Relaxed structures: Pb2TiMnO6

In Pb2TiMnO6, every Mn atom was replaced by V, Cr or Ru. Each began in the structure of Pb2TiMnO6, and the atoms and the lattice relaxed within its symmetry.

Pb2TiVO6 (P4/mmm), spin-polarized, unstable to distortion according to a learned potential, relaxed in PBE (GPAW):
{"group": "P4/mmm", "cell": {"a": 3.929, "c": 7.931}, "sites": [["O", "2e", 0, 0.5, 0.5], ["O", "2f", 0, 0.5, 0], ["O", "2h", 0.5, 0.5, 0.2479], ["Pb", "2g", 0, 0, 0.2493], ["Ti", "1d", 0.5, 0.5, 0.5], ["V", "1c", 0.5, 0.5, 0]]}
